Relaxed structures: Ta2V4FeIr

A uniaxial stress strained Ta2V4FeIr along [010]. Positive strain is tensile. The atoms and the rest of the lattice relaxed, so that the only stress is the imposed one.

Ta2V4FeIr (Pm), -0.5% uniaxial strain along [010], relaxed in r2SCAN:
{"group": "Pm", "cell": {"a": 4.854, "b": 4.781, "c": 4.879, "beta": 90.12}, "sites": [["Fe", "1a", 0.998, 0, 0.0037], ["Ir", "1b", 0.5044, 0.5, 0.4959], ["Ta", "1a", 0.505, 0, 0.7523], ["Ta", "1b", 0.2409, 0.5, 0.0022], ["V", "1a", 0.5044, 0, 0.249], ["V", "1b", 0.7493, 0.5, 0.0034], ["V", "2c", 0.999, 0.2457, 0.4968]]}

Ta2V4FeIr (Pm), -0.5% uniaxial strain along [010], relaxed in PBEsol:
{"group": "Pm", "cell": {"a": 4.828, "b": 4.756, "c": 4.853, "beta": 90.11}, "sites": [["Fe", "1a", 0.9976, 0, 0.0042], ["Ir", "1b", 0.5045, 0.5, 0.4957], ["Ta", "1a", 0.5051, 0, 0.7526], ["Ta", "1b", 0.2407, 0.5, 0.0019], ["V", "1a", 0.5046, 0, 0.2492], ["V", "1b", 0.7493, 0.5, 0.0033], ["V", "2c", 0.9992, 0.2455, 0.4966]]}

Ta2V4FeIr (Pm), +0.5% uniaxial strain along [010], relaxed in r2SCAN:
{"group": "Pm", "cell": {"a": 4.843, "b": 4.829, "c": 4.868, "beta": 90.12}, "sites": [["Fe", "1a", 0.9984, 0, 0.0037], ["Ir", "1b", 0.5045, 0.5, 0.4964], ["Ta", "1a", 0.5047, 0, 0.752], ["Ta", "1b", 0.2411, 0.5, 0.0021], ["V", "1a", 0.5039, 0, 0.249], ["V", "1b", 0.7493, 0.5, 0.0032], ["V", "2c", 0.999, 0.2456, 0.4968]]}

Ta2V4FeIr (Pm), +0.5% uniaxial strain along [010], relaxed in PBEsol:
{"group": "Pm", "cell": {"a": 4.817, "b": 4.804, "c": 4.842, "beta": 90.11}, "sites": [["Fe", "1a", 0.9981, 0, 0.0041], ["Ir", "1b", 0.5045, 0.5, 0.4962], ["Ta", "1a", 0.5047, 0, 0.7523], ["Ta", "1b", 0.2409, 0.5, 0.0019], ["V", "1a", 0.5042, 0, 0.2493], ["V", "1b", 0.7493, 0.5, 0.0031], ["V", "2c", 0.9991, 0.2454, 0.4965]]}

Ta2V4FeIr (Pm), +1% uniaxial strain along [010], relaxed in r2SCAN:
{"group": "Pm", "cell": {"a": 4.837, "b": 4.853, "c": 4.863, "beta": 90.12}, "sites": [["Fe", "1a", 0.0013, 0, 0.9963], ["Ir", "1b", 0.4955, 0.5, 0.5034], ["Ta", "1a", 0.4955, 0, 0.2481], ["Ta", "1b", 0.7588, 0.5, 0.9979], ["V", "1a", 0.4962, 0, 0.751], ["V", "1b", 0.2507, 0.5, 0.9969], ["V", "2c", 0.001, 0.2455, 0.5032]]}

Ta2V4FeIr (Pm), +1% uniaxial strain along [010], relaxed in PBEsol:
{"group": "Pm", "cell": {"a": 4.811, "b": 4.828, "c": 4.836, "beta": 90.11}, "sites": [["Fe", "1a", 0.0017, 0, 0.9959], ["Ir", "1b", 0.4954, 0.5, 0.5035], ["Ta", "1a", 0.4954, 0, 0.2478], ["Ta", "1b", 0.7591, 0.5, 0.9982], ["V", "1a", 0.4959, 0, 0.7507], ["V", "1b", 0.2507, 0.5, 0.9969], ["V", "2c", 0.0009, 0.2453, 0.5035]]}

Ta2V4FeIr (Pm), +1% uniaxial strain along [010], other dimensions held, relaxed in r2SCAN:
{"group": "Pm", "cell": {"a": 4.849, "b": 4.853, "c": 4.874, "beta": 90.12}, "sites": [["Fe", "1a", 0.0014, 0, 0.9964], ["Ir", "1b", 0.4956, 0.5, 0.5034], ["Ta", "1a", 0.4954, 0, 0.2481], ["Ta", "1b", 0.7586, 0.5, 0.9979], ["V", "1a", 0.4962, 0, 0.751], ["V", "1b", 0.2507, 0.5, 0.9968], ["V", "2c", 0.0011, 0.2456, 0.5032]]}

Ta2V4FeIr (Pm), +1% uniaxial strain along [010], other dimensions held, relaxed in PBEsol:
{"group": "Pm", "cell": {"a": 4.822, "b": 4.828, "c": 4.847, "beta": 90.11}, "sites": [["Fe", "1a", 0.0017, 0, 0.996], ["Ir", "1b", 0.4955, 0.5, 0.5036], ["Ta", "1a", 0.4954, 0, 0.2479], ["Ta", "1b", 0.7589, 0.5, 0.9981], ["V", "1a", 0.4959, 0, 0.7508], ["V", "1b", 0.2507, 0.5, 0.9969], ["V", "2c", 0.0009, 0.2454, 0.5034]]}
